Crystal record: PdAuCu6 (Fm-3m)

PdAuCu6 was derived from AuCu3 (Pm-3m) by replacing 50% of the Au by Pd in an ordered pattern.

How was it computed?
We optimised the atoms and lattice with plane-wave PBEsol in VASP, keeping the symmetry. For comparison we relaxed it with the machine-learned potential PET-OMAD-S.

Computing times, on virtual CPUs of a shared server
Method | k-points | One run
PBEsol (VASP) | 9×9×9 | 2.6 min on 1 CPU
r2SCAN (VASP) | 9×9×9 | 5.3 min on 2 CPUs
PET-OMAD-S | n/a | under 1 s on 1 CPU
One run is the wall time to compute the 8-atom cell from scratch, at fixed geometry with those k-points, plus any analysis of its bands, orbitals and charges, which differs between methods.

The thermal expansion is from quasi-harmonic theory to first order, for the perfect crystal. Against 85 measured crystals, PBEsol's mean coefficient was typically 8% off in insulators and 12% in metals, mostly too low, and one time in ten a quarter off or more. The phonons were computed in supercells, with k-meshes of their own and a smearing of 0.3 eV. The learned potential's expansion is only a rough guide: typically 10% off PBEsol's, and at times a third or more. A metal's electrons add a small part, which the learned potential leaves out. The heat capacity is that of harmonic phonons and any free electrons at the static lattice, with the work of expansion. Against 97 measured crystals, PBEsol's heat capacity was typically 1.5% off, and one time in ten 5% or more.

Where are the atoms?
Cubic, Fm-3m (No. 225), with a = 7.369 Å
Cu 24d (0, 1/4, 1/4)
Pd 4a (0, 0, 0)
Au 4b (0, 0, 1/2)

What is known of its stability?
At 0 K, PBEsol finds no imaginary vibration at the zone centre. Its PBEsol energy of mixing from AuCu3 and PdCu3 in the Pm-3m structure is −6 meV/atom.

What does the calculation predict?
Method | Formation energy (eV/atom) | Volume per atom (Å³) | Mean linear thermal expansion coefficient at 300 K (10⁻⁶/K) | Heat capacity at constant pressure at 300 K (J/(K·mol of atoms))
PBEsol | −0.080 | 12.51 | 13.0 | 24.5
PET-OMAD-S | −0.077 | 12.48 | 15.4 | 24.5

It has no band gap in PBEsol.